Trigonal La2PbI2 from first principles

The starting structure is a calculated one from the Open Quantum Materials Database.

Method
The geometry is from r2SCAN+D3(BJ) (our DFT code, 500 eV cutoff) under symmetry constraints. Single-point runs followed with the hybrid HSE06+D3(BJ) (our DFT code) and the hybrid HISS+SOC (our DFT code). Values from rVV10 (our DFT code) follow a separate relaxation.

Computing times, on virtual CPUs of a shared AMD EPYC server
Method | k-points | One run
r2SCAN+D3(BJ) (our DFT code) | 6×6×2 | 22 s on 1 CPU
r2SCAN+D3(BJ) (VASP) | 6×6×2 | not given
rVV10 (our DFT code) | 6×6×2 | 21 s on 1 CPU
r2SCAN+rVV10 (our DFT code) | 6×6×2 | 20 s on 1 CPU
HSE06+D3(BJ) (our DFT code) | 5×5×2 | 69 s on 1 CPU
HISS+SOC (our DFT code) | 5×5×2 | 2.8 min on 4 CPUs
One run is the wall time to compute the 5-atom cell from scratch, at fixed geometry with those k-points, plus any analysis of its bands, orbitals and charges, which differs between methods. Semilocal runs correct the energies, forces and stresses of HSE06+D3(BJ) (our DFT code) and HISS+SOC (our DFT code) for a coarse k-mesh, and a single run's time leaves them out.

The formation energy's elemental references include the I2 molecule. HISS is a doubly range-separated hybrid on PBE, with exact exchange only at middle range. The HSE06+D3(BJ) k-mesh is coarse, which can put its gap about 0.05 eV off.

Structure
The crystal is trigonal, P-3m1 (No. 164), with a = 4.655 Å, c = 10.879 Å. Its sites are I 2d (2/3, 1/3, 0.3452); La 2d (1/3, 2/3, 0.1660); Pb 1a (0, 0, 0).

Stability
At 0 K, rVV10 finds no imaginary vibration at the zone centre, though the machine-learned potential SevenNet-l3i5+D3(BJ) finds a vibration that is very soft or unstable.

Properties
Property | Method and value
Band gap (eV) | r2SCAN+D3(BJ) gives 0.44, HSE06+D3(BJ) gives 0.48, rVV10 gives 0.17, HISS+SOC gives 0.18
Formation energy (eV/atom) | r2SCAN+D3(BJ) gives −1.538, rVV10 gives −1.339
Volume per atom (Å³) | r2SCAN+D3(BJ) gives 40.83, rVV10 gives 41.14
Bulk modulus (GPa) | rVV10 gives 24
Harmonic-mean electron mass (m_e) | r2SCAN+D3(BJ) gives 0.346, HSE06+D3(BJ) gives 0.297
Harmonic-mean hole mass (m_e) | r2SCAN+D3(BJ) gives 0.71, HSE06+D3(BJ) gives 0.55
Shear modulus (GPa) | rVV10 gives 12

In r2SCAN+D3(BJ) the gap is indirect; the valence edge is mainly Pb p and La d; the conduction edge is mainly La d.